Al5GaSb2As4 (P3m1)

This crystal was derived from Ga3PAs2 (P3m1; itself made from GaAs by substitution) by replacing P by Sb, then replacing 83.3% of the Ga by Al in an ordered pattern. Its cell repeats the parent's along one axis only, so it is a superlattice, whose gap and energy can be far from those of a well-mixed alloy.

The geometry is from PBEsol (GPAW, 550 eV cutoff) under symmetry constraints. Single-point runs followed with r2SCAN+D3(BJ) (VASP). Values from the machine-learned potential PET-OMAD-S follow a separate relaxation.

Computing times, on virtual CPUs of a shared server
Method | k-points | One run
PBEsol (GPAW) | 7×7×1 | 2.9 min on 2 CPUs
r2SCAN+D3(BJ) (VASP) | 7×7×1 | not given
PET-OMAD-S | n/a | under 1 s on 1 CPU
One run is the wall time to compute the 12-atom cell from scratch, at fixed geometry with those k-points, plus any analysis of its bands, orbitals and charges, which differs between methods.

The crystal is trigonal (P3m1). Its primitive cell in POSCAR format:
Al5GaSb2As4
1.0
4.1298 0 0
-2.0649 3.5765 0
0 0 20.2696
Sb Al Ga As
2 5 1 4
Direct
0 0 0.376
0 0 0.8763
0 0 0.0071
0 0 0.5069
0.6667 0.3333 0.3258
0.6667 0.3333 0.8263
0.3333 0.6667 0.1666
0.3333 0.6667 0.6664
0.6667 0.3333 0.2043
0.6667 0.3333 0.705
0.3333 0.6667 0.045
0.3333 0.6667 0.5443

Ga has 4 As at 2.47 to 2.51 Å.

At 0 K, PET-OMAD-S finds no imaginary vibration in a supercell of 48 atoms.

Property | Method and value
Band gap (eV) | PBEsol gives 0.21, r2SCAN+D3(BJ) gives 0.56
Formation energy (eV/atom) | PBEsol gives −0.275, PET-OMAD-S gives −0.276
Volume per atom (Å³) | PBEsol gives 24.95, PET-OMAD-S gives 24.87
Bulk modulus (GPa) | PET-OMAD-S gives 60
Harmonic-mean electron mass (m_e) | r2SCAN+D3(BJ) gives 0.107
Harmonic-mean hole mass (m_e) | r2SCAN+D3(BJ) gives 0.22

The PBEsol gap is so narrow that the bands may be crossed or inverted.